Relaxed structures: TiCo2Al

In TiCo2Al, every Co atom was replaced by Cu, Rh or Ir. Each began in the structure of TiCo2Al, and the atoms and the lattice relaxed within its symmetry.

TiCo2Al (P4/mmm), spin-polarized, relaxed in PBE (VASP):
{"group": "P4/mmm", "cell": {"a": 4.108, "c": 2.939}, "sites": [["Al", "1c", 0.5, 0.5, 0], ["Co", "2e", 0, 0.5, 0.5], ["Ti", "1a", 0, 0, 0]]}

TiCo2Al (P4/mmm), spin-polarized, relaxed in RPBE (our DFT code):
{"group": "P4/mmm", "cell": {"a": 4.148, "c": 2.967}, "sites": [["Al", "1c", 0.5, 0.5, 0], ["Co", "2e", 0, 0.5, 0.5], ["Ti", "1a", 0, 0, 0]]}

TiCu2Al (P4/mmm), relaxed in RPBE (our DFT code):
{"group": "P4/mmm", "cell": {"a": 4.039, "c": 3.543}, "sites": [["Al", "1c", 0.5, 0.5, 0], ["Cu", "2e", 0, 0.5, 0.5], ["Ti", "1a", 0, 0, 0]]}

TiCu2Al (P4/mmm), relaxed in LDA (SIESTA):
{"group": "P4/mmm", "cell": {"a": 3.923, "c": 3.394}, "sites": [["Al", "1c", 0.5, 0.5, 0], ["Cu", "2e", 0, 0.5, 0.5], ["Ti", "1a", 0, 0, 0]]}

TiRh2Al (P4/mmm), relaxed in RPBE (our DFT code):
{"group": "P4/mmm", "cell": {"a": 4.358, "c": 3.073}, "sites": [["Al", "1c", 0.5, 0.5, 0], ["Rh", "2e", 0, 0.5, 0.5], ["Ti", "1a", 0, 0, 0]]}

TiRh2Al (P4/mmm), relaxed in r2SCAN (our DFT code):
{"group": "P4/mmm", "cell": {"a": 4.3, "c": 3.031}, "sites": [["Al", "1c", 0.5, 0.5, 0], ["Rh", "2e", 0, 0.5, 0.5], ["Ti", "1a", 0, 0, 0]]}

TiRh2Al (P4/mmm), relaxed in LDA (SIESTA):
{"group": "P4/mmm", "cell": {"a": 4.254, "c": 3.002}, "sites": [["Al", "1c", 0.5, 0.5, 0], ["Rh", "2e", 0, 0.5, 0.5], ["Ti", "1a", 0, 0, 0]]}

TiIr2Al (P4/mmm), relaxed in RPBE (our DFT code):
{"group": "P4/mmm", "cell": {"a": 4.15, "c": 3.432}, "sites": [["Al", "1c", 0.5, 0.5, 0], ["Ir", "2e", 0, 0.5, 0.5], ["Ti", "1a", 0, 0, 0]]}

TiIr2Al (P4/mmm), relaxed in LDA (SIESTA):
{"group": "P4/mmm", "cell": {"a": 4.068, "c": 3.355}, "sites": [["Al", "1c", 0.5, 0.5, 0], ["Ir", "2e", 0, 0.5, 0.5], ["Ti", "1a", 0, 0, 0]]}

TiIr2Al (P4/mmm), held on the lattice of TiCo2Al, relaxed in PBE (VASP):
{"group": "P4/mmm", "cell": {"a": 4.108, "c": 2.939}, "sites": [["Al", "1c", 0.5, 0.5, 0], ["Ir", "2e", 0, 0.5, 0.5], ["Ti", "1a", 0, 0, 0]]}

TiIr2Al (P4/mmm), held on the lattice of TiCo2Al, relaxed in RPBE (our DFT code):
{"group": "P4/mmm", "cell": {"a": 4.148, "c": 2.967}, "sites": [["Al", "1c", 0.5, 0.5, 0], ["Ir", "2e", 0, 0.5, 0.5], ["Ti", "1a", 0, 0, 0]]}

TiIr2Al (P4/mmm), held on the lattice of TiCo2Al, relaxed in r2SCAN (our DFT code):
{"group": "P4/mmm", "cell": {"a": 4.101, "c": 2.922}, "sites": [["Al", "1c", 0.5, 0.5, 0], ["Ir", "2e", 0, 0.5, 0.5], ["Ti", "1a", 0, 0, 0]]}

TiIr2Al (P4/mmm), held on the lattice of TiCo2Al, relaxed in LDA (SIESTA):
{"group": "P4/mmm", "cell": {"a": 4.032, "c": 2.851}, "sites": [["Al", "1c", 0.5, 0.5, 0], ["Ir", "2e", 0, 0.5, 0.5], ["Ti", "1a", 0, 0, 0]]}
